Relaxed structures: Mo4SSe5Te2

One point defect at a time was put into Mo4SSe5Te2: S-on-Mo antisite (site 1 of 4); Mo vacancy (site 2 of 4). The perfect cell has 24 atoms. Its lattice was held, and the atoms relaxed.

A neutral S-on-Mo antisite (site 1 of 4) in Mo4SSe5Te2 (P1), 24-atom cell, relaxed in r2SCAN+rVV10:
24
Lattice="1.1401 -3.3451 -5.6799 1.1401 3.3451 -5.6799 13.6038 1.6726 -0.2202" pbc="T T T"
S 7.18 0.001 -10.37
Se 13.73 1.728 -9.926
Mo 5.368 -0.001 -8.788
Te 3.338 -1.674 -8.181
Te 3.339 1.673 -8.183
Se 10.152 0 -7.863
Se 6.767 -1.668 -7.494
Se 6.771 1.667 -7.499
Se 13.171 3.345 -7.138
Se 13.28 0.001 -6.97
Mo 11.4 -1.609 -6.487
Mo 11.4 1.61 -6.487
Mo 4.783 -1.673 -5.898
Mo 4.792 1.673 -5.9
Te 2.726 0.005 -5.352
Te 2.723 3.339 -5.355
Se 9.305 -1.545 -5.013
Se 9.304 1.545 -5.013
S 6.044 -0.001 -4.691
S 10.862 3.345 -4.592
Se 12.589 1.618 -4.246
Mo 10.794 0 -3.678
Mo 4.235 0.001 -3.105
Se 8.834 0.001 -2.095

A neutral S-on-Mo antisite (site 1 of 4) in Mo4SSe5Te2 (P1), 24-atom cell, relaxed in rVV10 (doubtful: it relaxed to a cell whose proportions differ from the given one's by over 8%):
24
Lattice="1.1582 -3.3977 -5.7684 1.1582 3.3977 -5.7684 13.6433 1.6988 -0.2591" pbc="T T T"
S 7.244 0.001 -10.538
Se 13.832 1.765 -10.105
Mo 5.41 -0.001 -8.934
Te 3.345 -1.7 -8.313
Te 3.348 1.699 -8.315
Se 10.184 0 -8.023
Se 6.83 -1.694 -7.617
Se 6.835 1.693 -7.622
Se 13.25 3.398 -7.268
Se 13.364 0 -7.116
Mo 11.451 -1.627 -6.612
Mo 11.451 1.627 -6.613
Mo 4.814 -1.699 -5.994
Mo 4.825 1.699 -5.995
Te 2.72 0.006 -5.442
Te 2.717 3.391 -5.446
Se 9.308 -1.548 -5.123
Se 9.308 1.549 -5.123
S 6.087 -0.001 -4.77
S 10.9 3.398 -4.716
Se 12.673 1.633 -4.337
Mo 10.838 0 -3.753
Mo 4.257 0.001 -3.161
Se 8.843 0 -2.152

A neutral Mo vacancy (site 2 of 4) in Mo4SSe5Te2 (P1), 24-atom cell, relaxed in r2SCAN+rVV10:
23
Lattice="1.1401 -3.3451 -5.6799 1.1401 3.3451 -5.6799 13.6038 1.6726 -0.2202" pbc="T T T"
Se 13.727 1.661 -10.044
Mo 5.558 0.161 -8.942
Te 3.248 1.681 -8.448
Te 3.658 -1.648 -8.063
Se 9.934 0 -7.849
Se 6.74 -1.659 -7.481
Se 6.506 1.684 -7.301
Se 13.16 -0.009 -7.206
Se 13.156 3.341 -7.208
Mo 11.363 1.667 -6.579
Mo 4.909 -1.684 -5.559
Te 2.592 0 -5.35
Te 2.688 3.208 -5.439
Se 9.362 -1.676 -5.009
Se 9.372 1.665 -5.012
S 6.074 0.115 -4.756
S 6.225 3.354 -4.675
Se 12.587 1.674 -4.358
Mo 10.789 -0.007 -3.743
Mo 10.782 3.341 -3.739
Mo 4.394 -0.124 -3.216
Se 8.795 -0.011 -2.174
Mo 10.212 1.667 -0.901

A neutral Mo vacancy (site 2 of 4) in Mo4SSe5Te2 (P1), 24-atom cell, relaxed in rVV10 (doubtful: it relaxed to a cell whose proportions differ from the given one's by over 8%):
23
Lattice="1.1582 -3.3977 -5.7684 1.1582 3.3977 -5.7684 13.6433 1.6988 -0.2591" pbc="T T T"
Se 13.819 1.687 -10.224
Mo 5.602 0.177 -9.087
Te 3.249 1.704 -8.545
Te 3.68 -1.677 -8.204
Se 9.959 0.001 -7.998
Se 6.8 -1.689 -7.617
Se 6.596 1.707 -7.43
Se 13.243 -0.008 -7.345
Se 13.236 3.395 -7.345
Mo 11.413 1.693 -6.707
Mo 4.941 -1.713 -5.655
Te 2.593 -0.002 -5.455
Te 2.664 3.295 -5.522
Se 9.378 -1.702 -5.113
Se 9.389 1.692 -5.116
S 6.116 0.111 -4.847
S 6.247 3.383 -4.777
Se 12.66 1.703 -4.45
Mo 10.831 -0.006 -3.827
Mo 10.823 3.395 -3.824
Mo 4.422 -0.143 -3.279
Se 8.802 -0.01 -2.235
Mo 10.244 1.694 -0.941
